Computed properties of CaMoS4 (I41/a)

This crystal was modelled from CaMoO4 (I41/a) by replacing O by S.

Structure relaxed by PBEsol in the program VASP. Also run on that structure: the hybrid PBE0@PBE (GPAW). Relaxed separately: the machine-learned potential PET-OMAD-S.

Computing times, on virtual CPUs of a shared Intel Xeon server
Method | k-points | One run
PBEsol (VASP) | 4×4×4 | not given
MS2 (VASP) | 4×4×4 | not given
PBE0@PBE (GPAW) | 2×2×2 | 2.8 min on 4 CPUs
PET-OMAD-S | n/a | under 1 s on 1 CPU
One run is the wall time to compute the 12-atom cell from scratch, at fixed geometry with those k-points, plus any analysis of its bands, orbitals and charges, which differs between methods.

The formation energy's elemental references include the S8 molecule. The thermal expansion is from quasi-harmonic theory to first order, for the perfect crystal. Against 85 measured crystals, PBEsol's mean coefficient was typically 8% off in insulators and 12% in metals, mostly too low, and one time in ten a quarter off or more. The phonons were computed in supercells, with k-meshes of their own. The learned potential's expansion is only a rough guide: typically 10% off PBEsol's, and at times a third or more.

Property | Method and value
Band gap (eV) | PBEsol gives 0.43, PBE0@PBE gives 2.06
Formation energy (eV/atom) | PBEsol gives −0.867
Volume per atom (Å³) | PBEsol gives 23.12, PET-OMAD-S gives 22.86
Mean linear thermal expansion coefficient at 300 K (10⁻⁶/K) | PBEsol gives 13.4, PET-OMAD-S gives 16.9

In PBEsol the gap is nearly direct; the valence edge is mainly S p; the conduction edge is mainly Mo d.

At 0 K, PBEsol finds no imaginary vibration at the zone centre.

The crystal is tetragonal (I41/a). Its primitive cell in POSCAR format:
CaMoS4
1.0
0 -6.1099 0
-6.1099 0 0
3.0549 -3.0549 -7.4314
S Ca Mo
8 2 2
Direct
0.6512 0.215 0.1624
0.535 0.5636 0.6624
0.8027 0.0988 0.6624
0.1864 0.9473 0.1624
0.5636 0.8027 0.3376
0.9473 0.6512 0.8376
0.0988 0.535 0.3376
0.215 0.1864 0.8376
0.5 0.5 0
0.25 0.25 0.5
0 0 0
0.75 0.75 0.5